FeCo2Ni2 (I4/mmm)

The starting structure is that of Ni (Fm-3m), with 2/5 of the Ni replaced by Co and 1/5 of the Ni replaced by Fe in one ordered arrangement.

How was it computed?
The geometry is from PBE (VASP, 450 eV cutoff) under symmetry constraints. Values from the machine-learned potential PET-OMat-S follow a separate relaxation.

Computing times, on virtual CPUs of a shared server
Method | k-points | One run
PBE (VASP) | 13×13×13 | 3.1 min on 4 CPUs
PET-OMat-S | n/a | under 1 s on 1 CPU
One run is the wall time to compute the 5-atom cell from scratch, at fixed geometry with those k-points, plus any analysis of its bands, orbitals and charges, which differs between methods.

The density of states is a broadened average over interpolated bands, and can be 20% or more from the value at the Fermi level itself. Bulk FeCo2Ni2 was computed with parallel spins. At its relaxed geometry under PBE, the lower of two antiparallel starts ends about 45 meV per magnetic atom higher, and no other order was tried.

Where are the atoms?
data_FeCo2Ni2
_symmetry_space_group_name_H-M 'I4/mmm'
_symmetry_Int_Tables_number 139
_cell_length_a 2.482
_cell_length_b 2.482
_cell_length_c 17.967
_cell_angle_alpha 90
_cell_angle_beta 90
_cell_angle_gamma 90
loop_
_atom_site_label
_atom_site_fract_x
_atom_site_fract_y
_atom_site_fract_z
Fe1 0 0 0.5
Co1 0 0 0.1031
Ni1 0 0 0.3003

What does the calculation predict?
Property | PBE | PET-OMat-S
Formation energy (eV/atom) | 0.009 | 0.009
Spin moment per atom (μB) | 1.43 | n/a
Volume per atom (Å³) | 11.07 | 11.01
Bulk modulus (GPa) | n/a | 177
Density of states at E_F (states/eV per atom) | 1.14 | n/a

It has no band gap in PBE, and the states at the Fermi level are mainly Co d and Ni d.

What is known of its stability?
At 0 K, PET-OMat-S finds no imaginary vibration in a supercell of 80 atoms.